Computed properties of Zr6In3CAs2 (Cm)

Zr6In3CAs2 was built from Hf2InN (R3m) by replacing Hf by Zr, then replacing N by As, then replacing 33.3% of the As by C in an ordered pattern.

Method
We optimised the atoms and lattice with plane-wave r2SCAN, keeping the symmetry. For comparison we relaxed it with the hybrid HSE06 and PBEsol.

Computing times, on virtual CPUs of a shared AMD EPYC server
Method | k-points | One run
r2SCAN | 6×6×4 | 2.8 min on 1 CPU
PBEsol | 6×6×4 | 1.9 min on 1 CPU
r2SCAN (second run) | 6×6×4 | 1.7 min on 1 CPU
HSE06 | 6×6×4 | 94 s on 8 CPUs
One run is the wall time to compute the 12-atom cell from scratch, at fixed geometry with those k-points, plus any analysis of its bands, orbitals and charges, which differs between methods.

The formation energy's elemental references include diamond-cubic C. HSE06 tends to make a metal's bands too wide and its moments too large, so a GGA is often nearer to measurement. The density of states is a broadened average over interpolated bands, and can be 20% or more from the value at the Fermi level itself.

Structure
The crystal is monoclinic (Cm). Its primitive cell in POSCAR format:
Zr6In3CAs2
1.0
-5.4056 3.1244 -0.0041
5.4026 3.1192 0.0082
-1.8097 -1.0448 -7.5862
C As In Zr
1 2 3 6
Direct
0 0.6089 0.8323
0.3344 0.2796 0.8357
0.6656 0.9452 0.8357
0.6537 0.7807 0.3361
0 0.4253 0.3223
0.3463 0.127 0.3361
0 0.9681 0.0171
0.2966 0.6742 0.0183
0.7034 0.3776 0.0183
0 0.2469 0.6471
0.299 0.848 0.6461
0.701 0.549 0.6461

Properties
Formation energy (eV/atom): r2SCAN gives −0.758, HSE06 gives −0.762, PBEsol gives −0.685
Volume per atom (Å³): r2SCAN gives 21.32, HSE06 gives 21.14, PBEsol gives 20.70
Bulk modulus (GPa): PBEsol gives 100
Density of states within 0.4 eV of E_F (states/eV per atom): r2SCAN gives 0.46, HSE06 gives 0.37, PBEsol gives 0.50

It has no band gap in r2SCAN, and the states at the Fermi level are mainly Zr d. It has none in HSE06 either.

Stability
At 0 K, r2SCAN finds no imaginary vibration at the zone centre. Its r2SCAN energy of mixing from Zr2InAs and Zr2InC in the R3m structure is +43 meV/atom.